Relaxed structures: PdAsS

In PdAsS, one S atom in 8 was replaced by P, Br or Te. All runs used one cell of 24 atoms, in which the atoms and the lattice relaxed.

PdAsS (P213), relaxed in r2SCAN:
{"group": "P2_13", "cell": {"a": 5.991}, "sites": [["As", "4a", 0.1381, 0.8619, 0.3619], ["Pd", "4a", 0.2491, 0.2491, 0.2491], ["S", "4a", 0.1438, 0.3562, 0.6438]]}

PdAsS (P213), relaxed in HSE06:
{"group": "P2_13", "cell": {"a": 5.963}, "sites": [["As", "4a", 0.1375, 0.8625, 0.3625], ["Pd", "4a", 0.2499, 0.7499, 0.7501], ["S", "4a", 0.1439, 0.3561, 0.6439]]}

PdAsS (P213), relaxed in HSE03:
{"group": "P2_13", "cell": {"a": 5.969}, "sites": [["As", "4a", 0.1375, 0.8625, 0.3625], ["Pd", "4a", 0.2498, 0.7498, 0.7502], ["S", "4a", 0.1439, 0.3561, 0.6439]]}

P substituting for S in PdAsS (P213), 1 in 8, relaxed in r2SCAN:
{"group": "R3", "cell": {"a": 8.417, "c": 20.89}, "sites": [["As", "3a", 0, 0, 0.3203], ["As", "3a", 0, 0, 0.8191], ["As", "9b", 0.0901, 0.4095, 0.7265], ["As", "9b", 0.0938, 0.4089, 0.2267], ["P", "3a", 0, 0, 0.4312], ["Pd", "3a", 0, 0, 0.1252], ["Pd", "3a", 0, 0, 0.625], ["Pd", "9b", 0.0075, 0.5029, 0.1246], ["Pd", "9b", 0.1663, 0.3342, 0.958], ["S", "3a", 0, 0, 0.9273], ["S", "9b", 0.022, 0.7601, 0.1904], ["S", "9b", 0.0251, 0.7623, 0.691]]}

P substituting for S in PdAsS (P213), 1 in 8, relaxed in PBEsol:
{"group": "R3", "cell": {"a": 8.329, "c": 20.657}, "sites": [["As", "3a", 0, 0, 0.3188], ["As", "3a", 0, 0, 0.8177], ["As", "9b", 0.0881, 0.4116, 0.7271], ["As", "9b", 0.0914, 0.4111, 0.2271], ["P", "3a", 0, 0, 0.4316], ["Pd", "3a", 0, 0, 0.1269], ["Pd", "3a", 0, 0, 0.6266], ["Pd", "9b", 0.0014, 0.5034, 0.6241], ["Pd", "9b", 0.0077, 0.5063, 0.1242], ["S", "3a", 0, 0, 0.9281], ["S", "9b", 0.0199, 0.7591, 0.1902], ["S", "9b", 0.0225, 0.7607, 0.6908]]}

P substituting for S in PdAsS (P213), 1 in 8, relaxed in HSE06:
{"group": "R3", "cell": {"a": 8.361, "c": 20.835}, "sites": [["As", "3a", 0, 0, 0.32], ["As", "3a", 0, 0, 0.819], ["As", "9b", 0.0894, 0.4103, 0.7266], ["As", "9b", 0.0935, 0.4094, 0.2266], ["P", "3a", 0, 0, 0.4314], ["Pd", "3a", 0, 0, 0.1258], ["Pd", "3a", 0, 0, 0.6255], ["Pd", "9b", 0.0075, 0.5042, 0.1244], ["Pd", "9b", 0.1666, 0.8329, 0.9579], ["S", "3a", 0, 0, 0.9273], ["S", "9b", 0.0217, 0.7597, 0.1904], ["S", "9b", 0.0256, 0.7626, 0.691]]}

P substituting for S in PdAsS (P213), 1 in 8, relaxed in HSE03:
{"group": "R3", "cell": {"a": 8.373, "c": 20.845}, "sites": [["As", "3a", 0, 0, 0.3201], ["As", "3a", 0, 0, 0.819], ["As", "9b", 0.0895, 0.4102, 0.7266], ["As", "9b", 0.0935, 0.4094, 0.2266], ["P", "3a", 0, 0, 0.4314], ["Pd", "3a", 0, 0, 0.1258], ["Pd", "3a", 0, 0, 0.6255], ["Pd", "9b", 0.0075, 0.5042, 0.1244], ["Pd", "9b", 0.1665, 0.8329, 0.9578], ["S", "3a", 0, 0, 0.9273], ["S", "9b", 0.0218, 0.7598, 0.1904], ["S", "9b", 0.0255, 0.7625, 0.691]]}

Br substituting for S in PdAsS (P213), 1 in 8, relaxed in r2SCAN:
{"group": "R3", "cell": {"a": 8.566, "c": 20.777}, "sites": [["As", "3a", 0, 0, 0.3066], ["As", "3a", 0, 0, 0.8221], ["As", "9b", 0.0915, 0.4077, 0.2277], ["As", "9b", 0.0953, 0.4062, 0.7274], ["Br", "3a", 0, 0, 0.4263], ["Pd", "3a", 0, 0, 0.1243], ["Pd", "3a", 0, 0, 0.6243], ["Pd", "9b", 0.1644, 0.3334, 0.9584], ["Pd", "9b", 0.1711, 0.3468, 0.4604], ["S", "3a", 0, 0, 0.9307], ["S", "9b", 0.0237, 0.7616, 0.691], ["S", "9b", 0.0277, 0.7643, 0.1903]]}

Br substituting for S in PdAsS (P213), 1 in 8, relaxed in PBEsol:
{"group": "R3", "cell": {"a": 8.476, "c": 20.466}, "sites": [["As", "3a", 0, 0, 0.3026], ["As", "3a", 0, 0, 0.8204], ["As", "9b", 0.0893, 0.4101, 0.2285], ["As", "9b", 0.0929, 0.4085, 0.7281], ["Br", "3a", 0, 0, 0.4261], ["Pd", "3a", 0, 0, 0.1265], ["Pd", "3a", 0, 0, 0.6264], ["Pd", "9b", 0.0036, 0.5036, 0.6248], ["Pd", "9b", 0.17, 0.8263, 0.4597], ["S", "3a", 0, 0, 0.9317], ["S", "9b", 0.0217, 0.7606, 0.6907], ["S", "9b", 0.0254, 0.763, 0.1902]]}

Br substituting for S in PdAsS (P213), 1 in 8, relaxed in HSE06:
{"group": "R3", "cell": {"a": 8.537, "c": 20.62}, "sites": [["As", "3a", 0, 0, 0.3048], ["As", "3a", 0, 0, 0.8218], ["As", "9b", 0.0911, 0.408, 0.2281], ["As", "9b", 0.0954, 0.4067, 0.7276], ["Br", "3a", 0, 0, 0.4248], ["Pd", "3a", 0, 0, 0.1252], ["Pd", "3a", 0, 0, 0.6251], ["Pd", "9b", 0.0016, 0.4999, 0.625], ["Pd", "9b", 0.1714, 0.3453, 0.4603], ["S", "3a", 0, 0, 0.9306], ["S", "9b", 0.0239, 0.7616, 0.6912], ["S", "9b", 0.0284, 0.7647, 0.1904]]}

Br substituting for S in PdAsS (P213), 1 in 8, relaxed in HSE03:
{"group": "R3", "cell": {"a": 8.544, "c": 20.648}, "sites": [["As", "3a", 0, 0, 0.3049], ["As", "3a", 0, 0, 0.8219], ["As", "9b", 0.0911, 0.4081, 0.2281], ["As", "9b", 0.0953, 0.4067, 0.7276], ["Br", "3a", 0, 0, 0.425], ["Pd", "3a", 0, 0, 0.1251], ["Pd", "3a", 0, 0, 0.6251], ["Pd", "9b", 0.0016, 0.4999, 0.625], ["Pd", "9b", 0.1715, 0.3454, 0.4602], ["S", "3a", 0, 0, 0.9306], ["S", "9b", 0.0239, 0.7615, 0.6911], ["S", "9b", 0.0283, 0.7647, 0.1904]]}

Te substituting for S in PdAsS (P213), 1 in 8, relaxed in r2SCAN:
{"group": "R3", "cell": {"a": 8.561, "c": 20.896}, "sites": [["As", "3a", 0, 0, 0.3079], ["As", "3a", 0, 0, 0.8227], ["As", "9b", 0.0914, 0.406, 0.2277], ["As", "9b", 0.0951, 0.4073, 0.7266], ["Pd", "3a", 0, 0, 0.1244], ["Pd", "3a", 0, 0, 0.624], ["Pd", "9b", 0.0013, 0.4992, 0.6246], ["Pd", "9b", 0.1692, 0.3449, 0.4598], ["S", "3a", 0, 0, 0.9305], ["S", "9b", 0.0242, 0.7623, 0.6907], ["S", "9b", 0.025, 0.7624, 0.1903], ["Te", "3a", 0, 0, 0.4312]]}

Te substituting for S in PdAsS (P213), 1 in 8, relaxed in PBEsol:
{"group": "R3", "cell": {"a": 8.483, "c": 20.574}, "sites": [["As", "3a", 0, 0, 0.3047], ["As", "3a", 0, 0, 0.8218], ["As", "9b", 0.0893, 0.4083, 0.2283], ["As", "9b", 0.0929, 0.4092, 0.7274], ["Pd", "3a", 0, 0, 0.1264], ["Pd", "3a", 0, 0, 0.6257], ["Pd", "9b", 0.004, 0.5043, 0.6243], ["Pd", "9b", 0.1716, 0.8271, 0.4593], ["S", "3a", 0, 0, 0.9321], ["S", "9b", 0.0219, 0.7612, 0.6903], ["S", "9b", 0.0225, 0.7609, 0.19], ["Te", "3a", 0, 0, 0.4307]]}

Te substituting for S in PdAsS (P213), 1 in 8, relaxed in HSE06:
{"group": "R3", "cell": {"a": 8.518, "c": 20.792}, "sites": [["As", "3a", 0, 0, 0.3072], ["As", "3a", 0, 0, 0.8227], ["As", "9b", 0.0912, 0.4064, 0.2278], ["As", "9b", 0.0947, 0.408, 0.7267], ["Pd", "3a", 0, 0, 0.1251], ["Pd", "3a", 0, 0, 0.6246], ["Pd", "9b", 0.0022, 0.5009, 0.6245], ["Pd", "9b", 0.1703, 0.3447, 0.4596], ["S", "3a", 0, 0, 0.9306], ["S", "9b", 0.0245, 0.7623, 0.6907], ["S", "9b", 0.0254, 0.763, 0.1903], ["Te", "3a", 0, 0, 0.4313]]}

Te substituting for S in PdAsS (P213), 1 in 8, relaxed in HSE03:
{"group": "R3", "cell": {"a": 8.529, "c": 20.805}, "sites": [["As", "3a", 0, 0, 0.3072], ["As", "3a", 0, 0, 0.8227], ["As", "9b", 0.0912, 0.4065, 0.2278], ["As", "9b", 0.0947, 0.4079, 0.7267], ["Pd", "3a", 0, 0, 0.1251], ["Pd", "3a", 0, 0, 0.6246], ["Pd", "9b", 0.0022, 0.5009, 0.6244], ["Pd", "9b", 0.1704, 0.3447, 0.4596], ["S", "3a", 0, 0, 0.9306], ["S", "9b", 0.0245, 0.7623, 0.6907], ["S", "9b", 0.0253, 0.7628, 0.1903], ["Te", "3a", 0, 0, 0.4312]]}
